Relaxed structures: TaCoNiAl

In TaCoNiAl, every Al atom was replaced by Ti, Ga or Pt. Each began in the structure of TaCoNiAl, and the atoms and the lattice relaxed within its symmetry.

TaCoNiAl (F-43m), relaxed in LDA (GPAW):
{"group": "F-43m", "cell": {"a": 5.848}, "sites": [["Al", "4b", 0, 0, 0.5], ["Co", "4c", 0.25, 0.25, 0.25], ["Ni", "4d", 0.25, 0.25, 0.75], ["Ta", "4a", 0, 0, 0]]}

TaCoNiAl (F-43m), relaxed in MS2 (GPAW) (doubtful: a missing or small moment may come from starting with too little spin, or none):
{"group": "F-43m", "cell": {"a": 5.899}, "sites": [["Al", "4b", 0, 0, 0.5], ["Co", "4c", 0.25, 0.25, 0.25], ["Ni", "4d", 0.25, 0.25, 0.75], ["Ta", "4a", 0, 0, 0]]}

TaCoNiAl (F-43m), relaxed in HSE06 (our DFT code) (doubtful: a missing or small moment may come from starting with too little spin, or none):
{"group": "F-43m", "cell": {"a": 5.901}, "sites": [["Al", "4b", 0, 0, 0.5], ["Co", "4c", 0.25, 0.25, 0.25], ["Ni", "4d", 0.25, 0.25, 0.75], ["Ta", "4a", 0, 0, 0]]}

TaCoNiAl (F-43m), relaxed in HSE12s (our DFT code) (doubtful: a missing or small moment may come from starting with too little spin, or none):
{"group": "F-43m", "cell": {"a": 5.883}, "sites": [["Al", "4b", 0, 0, 0.5], ["Co", "4c", 0.25, 0.25, 0.25], ["Ni", "4d", 0.25, 0.25, 0.75], ["Ta", "4a", 0, 0, 0]]}

TaCoNiAl (F-43m), relaxed in BLYP (SIESTA):
{"group": "F-43m", "cell": {"a": 6.033}, "sites": [["Al", "4b", 0, 0, 0.5], ["Co", "4c", 0.25, 0.25, 0.25], ["Ni", "4d", 0.25, 0.25, 0.75], ["Ta", "4a", 0, 0, 0]]}

TaCoNiTi (F-43m), spin-polarized, unstable to distortion according to a learned potential, relaxed in PBEsol (our DFT code):
{"group": "F-43m", "cell": {"a": 5.995}, "sites": [["Co", "4c", 0.25, 0.25, 0.25], ["Ni", "4d", 0.25, 0.25, 0.75], ["Ta", "4a", 0, 0, 0], ["Ti", "4b", 0, 0, 0.5]]}

TaCoNiTi (F-43m), spin-polarized, unstable to distortion according to a learned potential, relaxed in LDA (GPAW) (doubtful):
{"group": "F-43m", "cell": {"a": 5.933}, "sites": [["Co", "4c", 0.25, 0.25, 0.25], ["Ni", "4d", 0.25, 0.25, 0.75], ["Ta", "4a", 0, 0, 0], ["Ti", "4b", 0, 0, 0.5]]}

TaCoNiTi (F-43m), spin-polarized, unstable to distortion according to a learned potential, relaxed in MS2 (GPAW) (doubtful: the cells may be in different spin or electronic states, so their differences needn't come from the stated change):
{"group": "F-43m", "cell": {"a": 6.058}, "sites": [["Co", "4c", 0.25, 0.25, 0.25], ["Ni", "4d", 0.25, 0.25, 0.75], ["Ta", "4a", 0, 0, 0], ["Ti", "4b", 0, 0, 0.5]]}

TaCoNiTi (F-43m), spin-polarized, unstable to distortion according to a learned potential, relaxed in BLYP (SIESTA):
{"group": "F-43m", "cell": {"a": 6.137}, "sites": [["Co", "4c", 0.25, 0.25, 0.25], ["Ni", "4d", 0.25, 0.25, 0.75], ["Ta", "4a", 0, 0, 0], ["Ti", "4b", 0, 0, 0.5]]}

TaCoNiGa (F-43m), relaxed in LDA (GPAW):
{"group": "F-43m", "cell": {"a": 5.841}, "sites": [["Co", "4c", 0.25, 0.25, 0.25], ["Ga", "4b", 0, 0, 0.5], ["Ni", "4d", 0.25, 0.25, 0.75], ["Ta", "4a", 0, 0, 0]]}

TaCoNiGa (F-43m), relaxed in MS2 (GPAW) (doubtful: a missing or small moment may come from starting with too little spin, or none):
{"group": "F-43m", "cell": {"a": 5.889}, "sites": [["Co", "4c", 0.25, 0.25, 0.25], ["Ga", "4b", 0, 0, 0.5], ["Ni", "4d", 0.25, 0.25, 0.75], ["Ta", "4a", 0, 0, 0]]}

TaCoNiGa (F-43m), relaxed in HSE06 (our DFT code) (doubtful: a missing or small moment may come from starting with too little spin, or none):
{"group": "F-43m", "cell": {"a": 5.896}, "sites": [["Co", "4c", 0.25, 0.25, 0.25], ["Ga", "4b", 0, 0, 0.5], ["Ni", "4d", 0.25, 0.25, 0.75], ["Ta", "4a", 0, 0, 0]]}

TaCoNiGa (F-43m), relaxed in HSE12s (our DFT code) (doubtful: a missing or small moment may come from starting with too little spin, or none):
{"group": "F-43m", "cell": {"a": 5.879}, "sites": [["Co", "4c", 0.25, 0.25, 0.25], ["Ga", "4b", 0, 0, 0.5], ["Ni", "4d", 0.25, 0.25, 0.75], ["Ta", "4a", 0, 0, 0]]}

TaCoNiGa (F-43m), relaxed in BLYP (SIESTA):
{"group": "F-43m", "cell": {"a": 6.038}, "sites": [["Co", "4c", 0.25, 0.25, 0.25], ["Ga", "4b", 0, 0, 0.5], ["Ni", "4d", 0.25, 0.25, 0.75], ["Ta", "4a", 0, 0, 0]]}

TaCoNiPt (F-43m), unstable to distortion according to a learned potential, relaxed in PBEsol (our DFT code):
{"group": "F-43m", "cell": {"a": 5.929}, "sites": [["Co", "4c", 0.25, 0.25, 0.25], ["Ni", "4d", 0.25, 0.25, 0.75], ["Pt", "4b", 0, 0, 0.5], ["Ta", "4a", 0, 0, 0]]}

TaCoNiPt (F-43m), unstable to distortion according to a learned potential, relaxed in LDA (GPAW):
{"group": "F-43m", "cell": {"a": 5.882}, "sites": [["Co", "4c", 0.25, 0.25, 0.25], ["Ni", "4d", 0.25, 0.25, 0.75], ["Pt", "4b", 0, 0, 0.5], ["Ta", "4a", 0, 0, 0]]}

TaCoNiPt (F-43m), unstable to distortion according to a learned potential, relaxed in MS2 (GPAW):
{"group": "F-43m", "cell": {"a": 5.926}, "sites": [["Co", "4c", 0.25, 0.25, 0.25], ["Ni", "4d", 0.25, 0.25, 0.75], ["Pt", "4b", 0, 0, 0.5], ["Ta", "4a", 0, 0, 0]]}

TaCoNiPt (F-43m), unstable to distortion according to a learned potential, relaxed in HSE06 (our DFT code):
{"group": "F-43m", "cell": {"a": 5.938}, "sites": [["Co", "4c", 0.25, 0.25, 0.25], ["Ni", "4d", 0.25, 0.25, 0.75], ["Pt", "4b", 0, 0, 0.5], ["Ta", "4a", 0, 0, 0]]}

TaCoNiPt (F-43m), unstable to distortion according to a learned potential, relaxed in HSE12s (our DFT code):
{"group": "F-43m", "cell": {"a": 5.928}, "sites": [["Co", "4c", 0.25, 0.25, 0.25], ["Ni", "4d", 0.25, 0.25, 0.75], ["Pt", "4b", 0, 0, 0.5], ["Ta", "4a", 0, 0, 0]]}

TaCoNiPt (F-43m), unstable to distortion according to a learned potential, relaxed in BLYP (SIESTA):
{"group": "F-43m", "cell": {"a": 6.091}, "sites": [["Co", "4c", 0.25, 0.25, 0.25], ["Ni", "4d", 0.25, 0.25, 0.75], ["Pt", "4b", 0, 0, 0.5], ["Ta", "4a", 0, 0, 0]]}

TaCoNiGa (F-43m), held on the lattice of TaCoNiAl, spin-polarized, relaxed in r2SCAN (our DFT code):
{"group": "F-43m", "cell": {"a": 5.912}, "sites": [["Co", "4c", 0.25, 0.25, 0.25], ["Ga", "4b", 0, 0, 0.5], ["Ni", "4d", 0.25, 0.25, 0.75], ["Ta", "4a", 0, 0, 0]]}

TaCoNiGa (F-43m), held on the lattice of TaCoNiAl, spin-polarized, relaxed in PBEsol (our DFT code):
{"group": "F-43m", "cell": {"a": 5.898}, "sites": [["Co", "4c", 0.25, 0.25, 0.25], ["Ga", "4b", 0, 0, 0.5], ["Ni", "4d", 0.25, 0.25, 0.75], ["Ta", "4a", 0, 0, 0]]}

TaCoNiGa (F-43m), held on the lattice of TaCoNiAl, spin-polarized, relaxed in LDA (GPAW):
{"group": "F-43m", "cell": {"a": 5.848}, "sites": [["Co", "4c", 0.25, 0.25, 0.25], ["Ga", "4b", 0, 0, 0.5], ["Ni", "4d", 0.25, 0.25, 0.75], ["Ta", "4a", 0, 0, 0]]}

TaCoNiGa (F-43m), held on the lattice of TaCoNiAl, spin-polarized, relaxed in MS2 (GPAW):
{"group": "F-43m", "cell": {"a": 5.899}, "sites": [["Co", "4c", 0.25, 0.25, 0.25], ["Ga", "4b", 0, 0, 0.5], ["Ni", "4d", 0.25, 0.25, 0.75], ["Ta", "4a", 0, 0, 0]]}

TaCoNiGa (F-43m), held on the lattice of TaCoNiAl, spin-polarized, relaxed in HSE06 (our DFT code):
{"group": "F-43m", "cell": {"a": 5.901}, "sites": [["Co", "4c", 0.25, 0.25, 0.25], ["Ga", "4b", 0, 0, 0.5], ["Ni", "4d", 0.25, 0.25, 0.75], ["Ta", "4a", 0, 0, 0]]}

TaCoNiGa (F-43m), held on the lattice of TaCoNiAl, spin-polarized, relaxed in HSE12s (our DFT code) (doubtful):
{"group": "F-43m", "cell": {"a": 5.883}, "sites": [["Co", "4c", 0.25, 0.25, 0.25], ["Ga", "4b", 0, 0, 0.5], ["Ni", "4d", 0.25, 0.25, 0.75], ["Ta", "4a", 0, 0, 0]]}

TaCoNiGa (F-43m), held on the lattice of TaCoNiAl, spin-polarized, relaxed in BLYP (SIESTA):
{"group": "F-43m", "cell": {"a": 6.033}, "sites": [["Co", "4c", 0.25, 0.25, 0.25], ["Ga", "4b", 0, 0, 0.5], ["Ni", "4d", 0.25, 0.25, 0.75], ["Ta", "4a", 0, 0, 0]]}
